Relaxed structures: NaTi5Se8

One point defect at a time was put into NaTi5Se8: Ti vacancy (site 3 of 3); Se vacancy (site 4 of 4); Se interstitial. The perfect cell has 28 atoms. Its lattice was held, and the atoms relaxed.

NaTi5Se8 (C2/m), relaxed in r2SCAN:
{"group": "C2/m", "cell": {"a": 18.984, "b": 3.597, "c": 9.027, "beta": 105.61}, "sites": [["Na", "2a", 0, 0, 0], ["Se", "4i", 0.0742, 0, 0.6737], ["Se", "4i", 0.0818, 0.5, 0.3085], ["Se", "4i", 0.1618, 0.5, 0.9965], ["Se", "4i", 0.2411, 0.5, 0.6586], ["Ti", "2d", 0, 0.5, 0.5], ["Ti", "4i", 0.1518, 0, 0.4913], ["Ti", "4i", 0.2082, 0, 0.8446]]}

NaTi5Se8 (C2/m), relaxed in PBEsol:
{"group": "C2/m", "cell": {"a": 18.563, "b": 3.501, "c": 8.948, "beta": 105.0}, "sites": [["Na", "2a", 0, 0, 0], ["Se", "4i", 0.074, 0, 0.6802], ["Se", "4i", 0.0817, 0.5, 0.3041], ["Se", "4i", 0.1587, 0.5, 0.001], ["Se", "4i", 0.2416, 0.5, 0.6586], ["Ti", "2d", 0, 0.5, 0.5], ["Ti", "4i", 0.1493, 0, 0.4904], ["Ti", "4i", 0.2095, 0, 0.8495]]}

A neutral Ti vacancy (site 3 of 3) in NaTi5Se8 (C2/m), 28-atom cell, relaxed in r2SCAN:
27
Lattice="0 7.1946 0 2.3811 0 -8.7075 -9.4917 -1.7986 0.053" pbc="T T T"
Se -0.812 1.799 -8.669
Se -0.759 5.395 -8.607
Na -6.317 1.807 -8.331
Ti -1.991 -0.072 -7.413
Ti -1.98 3.665 -7.415
Se -6.334 -0.015 -5.934
Se -6.333 3.618 -5.933
Se 0.103 0.014 -5.849
Se -3.032 1.801 -5.769
Se 0.112 3.587 -5.813
Se -3.069 5.392 -5.744
Ti -5.346 1.797 -4.39
Ti -5.396 5.409 -4.373
Ti 1.123 5.44 -4.353
Ti 1.102 1.76 -4.338
Ti -1.841 0.008 -4.243
Ti -1.849 3.582 -4.232
Se -4.162 3.592 -2.952
Se -4.16 0.006 -2.949
Se -7.345 1.805 -2.835
Se -7.289 5.396 -2.814
Se -0.898 1.791 -2.677
Se -0.89 5.401 -2.691
Ti -5.294 1.794 -1.284
Na -8.909 5.378 -0.208
Se -6.418 -0.024 -0.036
Se -6.408 3.621 -0.032

A neutral Ti vacancy (site 3 of 3) in NaTi5Se8 (C2/m), 28-atom cell, relaxed in PBEsol:
27
Lattice="0 7.0026 0 2.2978 0 -8.6481 -9.2815 -1.7506 0.0194" pbc="T T T"
Se -0.668 5.252 -8.57
Na -6.426 1.759 -8.501
Ti -1.967 -0.056 -7.387
Ti -1.953 3.556 -7.383
Se -6.189 -0.006 -5.961
Se -6.187 3.512 -5.96
Se 0.128 0.013 -5.864
Se 0.138 3.494 -5.828
Se -2.976 1.751 -5.748
Se -3.015 5.252 -5.719
Ti -5.278 1.749 -4.374
Ti -5.324 5.259 -4.358
Ti 1.095 1.713 -4.3
Ti 1.102 5.295 -4.32
Ti -1.747 0.003 -4.225
Ti -1.765 3.498 -4.222
Se -4.056 -0.003 -2.937
Se -4.058 3.506 -2.937
Se -7.205 1.757 -2.78
Se -7.137 5.252 -2.747
Se -0.88 1.749 -2.627
Se -0.869 5.252 -2.63
Ti -5.158 1.749 -1.274
Na -8.99 5.221 -0.119
Se -6.305 -0.06 -0.042
Se -3.038 1.751 -0.019
Se -6.293 3.561 -0.035

A neutral Se vacancy (site 4 of 4) in NaTi5Se8 (C2/m), 28-atom cell, relaxed in r2SCAN:
27
Lattice="0 7.1946 0 2.3811 0 -8.7075 -9.4917 -1.7986 0.053" pbc="T T T"
Se -0.637 1.791 -8.64
Na 1.883 0.064 -8.18
Na 1.875 3.54 -8.155
Ti -1.888 -0.083 -7.427
Ti -1.865 3.673 -7.42
Se -3.148 1.806 -6.084
Se -6.116 3.61 -6.129
Se -6.275 -0.004 -5.976
Se 0.1 -0.061 -5.681
Se 0.108 3.655 -5.673
Se -2.904 5.394 -5.677
Ti -5.155 1.808 -4.461
Ti -7.89 3.602 -4.491
Ti -5.287 5.39 -4.453
Ti -2.027 0.379 -4.392
Ti -2.017 3.215 -4.377
Ti -8.244 -0.005 -4.291
Se -4.056 0.001 -2.923
Se -7.212 1.838 -2.871
Se -4.048 3.6 -2.908
Se -7.244 5.354 -2.838
Se -0.819 1.787 -2.681
Ti -5.13 1.789 -1.327
Ti -5.104 5.411 -1.314
Se -6.378 -0.015 -0.05
Se -6.338 3.614 -0.053
Se -2.906 5.397 -0.052

A neutral Se vacancy (site 4 of 4) in NaTi5Se8 (C2/m), 28-atom cell, relaxed in PBEsol:
27
Lattice="0 7.0026 0 2.2978 0 -8.6481 -9.2815 -1.7506 0.0194" pbc="T T T"
Se -0.61 1.742 -8.625
Na 2.005 0.058 -8.287
Na 1.95 3.463 -8.212
Ti -1.883 -0.088 -7.425
Ti -1.869 3.581 -7.428
Se -3.114 1.753 -6.062
Se -5.985 3.525 -6.051
Se -6.144 0 -5.967
Se 0.079 -0.058 -5.714
Se 0.083 3.551 -5.713
Se -2.9 5.243 -5.707
Ti -7.783 3.498 -4.47
Ti -2.025 0.321 -4.375
Ti -5.057 1.727 -4.415
Ti -1.998 3.151 -4.363
Ti -5.145 5.306 -4.403
Ti -8.106 -0.004 -4.3
Se -3.961 3.505 -2.851
Se -3.96 0.008 -2.832
Se -7.088 1.783 -2.828
Se -7.108 5.212 -2.808
Se -0.837 1.728 -2.661
Ti -5.043 1.756 -1.272
Ti -5.017 5.253 -1.268
Se -2.793 5.254 -0.103
Se -6.33 -0.015 -0.021
Se -6.314 3.521 -0.014

A neutral Se interstitial in NaTi5Se8 (C2/m), 28-atom cell, relaxed in r2SCAN:
29
Lattice="0 7.1946 0 2.3811 0 -8.7075 -9.4917 -1.7986 0.053" pbc="T T T"
Se -0.684 1.853 -8.656
Se -0.695 5.471 -8.671
Na 1.85 0.302 -8.073
Na 1.867 3.378 -8.107
Ti -1.94 0.028 -7.354
Ti -1.889 3.701 -7.344
Se -6.195 3.663 -5.958
Se -6.219 0.061 -5.933
Se -3.045 1.867 -5.855
Se 0.171 0.068 -5.812
Se 0.196 3.654 -5.819
Se -2.951 5.459 -5.693
Ti -5.267 1.87 -4.377
Ti -8.174 3.661 -4.351
Ti -5.307 5.452 -4.387
Ti -8.266 0.063 -4.288
Ti -1.803 0.262 -4.282
Ti -1.784 3.463 -4.284
Se -4.057 0.07 -2.912
Se -4.05 3.654 -2.908
Se -0.872 5.459 -2.946
Se -7.241 1.864 -2.831
Se -7.246 5.457 -2.824
Se -0.778 1.86 -2.65
Ti -5.157 1.857 -1.33
Ti -5.17 5.467 -1.318
Se -9.222 3.655 -0.815
Se -6.406 0.064 -0.02
Se -6.326 3.658 -0.018

A neutral Se interstitial in NaTi5Se8 (C2/m), 28-atom cell, relaxed in PBEsol:
29
Lattice="0 7.0026 0 2.2978 0 -8.6481 -9.2815 -1.7506 0.0194" pbc="T T T"
Na 1.856 0.334 -8.025
Na 1.861 3.266 -8.041
Ti -1.926 0.02 -7.371
Ti -1.882 3.607 -7.359
Se -6.07 3.563 -5.961
Se -6.079 0.059 -5.917
Se -3.024 1.815 -5.858
Se 0.15 0.066 -5.829
Se 0.166 3.558 -5.827
Se -2.95 5.312 -5.721
Ti -5.168 1.831 -4.363
Ti -8.036 3.564 -4.36
Ti -5.207 5.294 -4.367
Ti -8.1 0.06 -4.291
Ti -1.781 0.223 -4.278
Ti -1.778 3.402 -4.276
Se -3.969 0.066 -2.879
Se -3.958 3.557 -2.861
Se -0.886 5.313 -2.913
Se -7.114 1.818 -2.793
Se -7.118 5.31 -2.782
Se -0.805 1.811 -2.63
Ti -5.053 1.802 -1.285
Ti -5.05 5.324 -1.285
Se -8.946 3.557 -0.812
Se -6.348 0.058 -0.004
Se -2.942 1.805 -0.005
Se -6.269 3.562 -0.02
Se -2.925 5.322 -0.022
